Relaxed structures: K2PtI6

In K2PtI6, every I atom was replaced by Cl or Br. Each began in the structure of K2PtI6, and the atoms and the lattice relaxed within its symmetry.

K2PtI6 (P4/mnc), relaxed in LDA (SIESTA):
{"group": "P4/mnc", "cell": {"a": 7.158, "c": 11.641}, "sites": [["I", "4e", 0, 0, 0.2297], ["I", "8h", 0.1803, 0.302, 0.5], ["K", "4d", 0, 0.5, 0.25], ["Pt", "2a", 0, 0, 0]]}

K2PtBr6 (P4/mnc), relaxed in LDA (SIESTA):
{"group": "P4/mnc", "cell": {"a": 6.681, "c": 10.62}, "sites": [["Br", "4e", 0, 0, 0.2327], ["Br", "8h", 0.1895, 0.2971, 0.5], ["K", "4d", 0, 0.5, 0.25], ["Pt", "2a", 0, 0, 0]]}
